Orthorhombic Tb3Fe4Si4 from first principles

The starting structure is that of Hf3Cu4Si4 (Immm), with Hf replaced by Tb, and Cu replaced by Fe.

Method
VASP relaxed the atoms and the lattice in PBE, with PBE PAW potentials (Si, Fe_pv, Tb_3), a 520 eV cutoff, Gaussian smearing of 0.1 eV and 7×4×2 k-points along the computed cell's own vectors. The spins are collinear and spin–orbit coupling is left out, so no moment has an orbital part. An atom's moment is the part within a sphere round it, so the atoms' moments needn't add up to the cell's. In a test, such moments on V to Ni lay typically 0.2 to 0.4 μB from measured ordered moments. In a test, a search of spin orders like the one below ended with antiparallel spins for three in four known antiferromagnets, and with parallel ones for seven in eight ferromagnets.

Computing times, on virtual CPUs of a shared server
Method | k-points | Work | Runs | Total CPU time
PBE (VASP) | 7×4×2 | 1 cell of 22 atoms, relaxed | 10 | 9.3 h
A total includes any relaxation, mostly from another method's geometry, and further runs for band edges, spin states, other properties or references, whose cells and meshes can differ.

The 4f electrons of Tb are frozen in the core, as in Tb³⁺, so no computed moment includes theirs. By Hund's rules the free ion has 9 μB, from spin and orbit together, and a crystal's field can lower that. The PBE formation energy is against the pure elements, each relaxed by the same method, and has no fitted corrections. In a test on known compounds, such values lay typically 0.05 eV per atom from measured enthalpies, and over 0.18 in one case of ten. It doesn't show whether the crystal is stable against other compounds.

Structure
The crystal is orthorhombic (Immm). Its 22-atom cell in POSCAR format:
Tb3Fe4Si4
1.0
-4.105 0 0
0 6.5988 0
0 0 -13.3659
Si Fe Tb
8 8 6
Direct
0 0.8124 0
0 0.1876 0
0.5 0.5 0.2195
0 0 0.2805
0.5 0.3124 0.5
0.5 0.6876 0.5
0 0 0.7195
0.5 0.5 0.7805
0 0.6847 0.1759
0.5 0.1847 0.3241
0 0.3153 0.1759
0.5 0.8153 0.3241
0.5 0.1847 0.6759
0 0.6847 0.8241
0.5 0.8153 0.6759
0 0.3153 0.8241
0.5 0 0.1289
0 0.5 0.3711
0.5 0.5 0
0 0.5 0.6289
0.5 0 0.8711
0 0 0.5

Spin moments in μB, without the 4f electrons of Tb, in the same order of atoms:
PBE: 0.00 0.00 −0.05 −0.05 0.00 0.00 0.05 0.05 1.86 1.86 1.86 1.86 −1.86 −1.86 −1.86 −1.86 −0.10 −0.10 0.00 0.10 0.10 0.00

Results
Property | Method and value
Net spin moment of the 22-atom cell, without the 4f electrons of Tb | PBE gives 0.00 μB
Formation energy | PBE gives −0.543 eV/atom
Volume | PBE gives 16.46 Å³ per atom

In PBE the state given has antiparallel spins that cancel, and no gap or one of under 0.1 eV. Its spins started with sizes of 3 μB on Fe. The cell was doubled to hold this order. The crystal was first relaxed from a start with parallel spins, and two other patterns of signs were then tried at that geometry. The lower lay 20 meV per atom of Fe below the first state, so it was relaxed in its turn and is the one given. The first had parallel spins, with a net moment of 13.35 μB for this cell. An order that wasn't tried may lie lower. The relaxation kept the symmetry of the atoms and their starting spins. Any distortions of under 0.02 Å were then averaged out.